Relaxed structures: LaAg2Zn

Films of LaAg2Zn were cut with (10-10) or (11-20) faces. Each has the bulk's composition, and bare surfaces. Indices refer to the conventional cell of the ordered crystal (R-3m). The in-plane lattice was held at the bulk's, and all atoms relaxed.

The (10-10) surface of LaAg2Zn (R-3m), 7.9 Å film, relaxed in r2SCAN:
24
Lattice="14.6809 0 0 0 4.6211 0 0 0 19.595" pbc="T T F"
Ag 5.751 0 6.63
Zn 1.078 0 6.671
La 9.447 0 6.982
Ag 12.992 0 7.301
La 3.487 2.311 7.448
Ag 7.145 2.311 7.415
Ag 14.607 2.311 7.398
Zn 11.619 2.311 7.829
Zn 6.87 0 8.996
Ag 11.332 0 9.539
La 0.758 0 9.595
Ag 4.103 0 9.557
Ag 5.684 2.311 10.038
La 9.029 2.311 10.001
Ag 13.136 2.311 10.056
Zn 2.917 2.311 10.599
Zn 12.849 0 11.766
La 6.3 0 12.147
Ag 2.643 0 12.18
Ag 9.861 0 12.197
Ag 11.476 2.311 12.294
La 0.341 2.311 12.613
Zn 8.709 2.311 12.924
Ag 4.036 2.311 12.965

The (10-10) surface of LaAg2Zn (R-3m), 7.9 Å film, relaxed in PBEsol:
24
Lattice="14.4409 -0.0006 0 -0.0002 4.5733 0 0 0 19.595" pbc="T T F"
Ag 5.648 0 6.646
Zn 1.099 0 6.716
La 9.275 0 7.019
Ag 12.796 -0.001 7.343
Ag 7.019 2.286 7.438
La 3.466 2.286 7.483
Ag 14.404 2.286 7.461
Zn 11.43 2.286 7.848
Zn 6.756 0 9
Ag 11.135 0 9.545
La 0.738 0 9.613
Ag 4.025 0 9.556
Ag 5.602 2.286 10.039
La 8.889 2.286 9.982
Ag 12.934 2.286 10.05
Zn 2.871 2.287 10.595
Zn 12.638 0 11.747
La 6.161 0 12.112
Ag 9.664 0 12.134
Ag 2.608 0 12.157
Ag 11.272 2.286 12.252
La 0.353 2.287 12.576
Ag 3.979 2.287 12.949
Zn 8.528 2.286 12.879

The (11-20) surface of LaAg2Zn (R-3m), 11.4 Å film, relaxed in r2SCAN:
20
Lattice="7.2402 -0.0106 0 -1.3333 5.4118 0 0 0 22.1366" pbc="T T F"
Ag -0.622 3.609 6.467
Ag 2.242 4.504 6.467
Zn 5.097 1.345 6.58
La 1.477 1.35 6.567
Zn 0.81 4.056 8.75
La 4.43 4.051 8.731
Ag 3.624 0.959 8.815
Ag 6.57 1.731 8.815
Zn 5.097 1.345 11.068
La 1.477 1.35 11.068
Ag -0.642 3.671 11.068
Ag 2.262 4.441 11.068
Ag 3.624 0.959 13.322
Ag 6.57 1.731 13.322
Zn 0.81 4.056 13.387
La 4.43 4.051 13.405
Zn 5.097 1.345 15.557
La 1.477 1.35 15.569
Ag -0.622 3.609 15.67
Ag 2.242 4.504 15.67

The (11-20) surface of LaAg2Zn (R-3m), 11.4 Å film, relaxed in PBEsol:
20
Lattice="7.1452 0.0112 0 -1.2996 5.3344 0 0 0 22.1366" pbc="T T F"
Ag -0.611 3.572 6.513
Ag 2.234 4.435 6.513
La 1.461 1.336 6.605
Zn 5.034 1.342 6.61
La 4.384 4.009 8.745
Ag 3.574 0.961 8.834
Ag 6.494 1.723 8.834
Zn 0.812 4.004 8.774
La 1.461 1.336 11.068
Zn 5.034 1.342 11.068
Ag -0.631 3.628 11.068
Ag 2.254 4.379 11.068
Ag 3.574 0.961 13.303
Ag 6.494 1.723 13.303
Zn 0.812 4.004 13.363
La 4.384 4.009 13.392
La 1.461 1.336 15.532
Zn 5.034 1.342 15.526
Ag -0.611 3.572 15.624
Ag 2.234 4.435 15.624
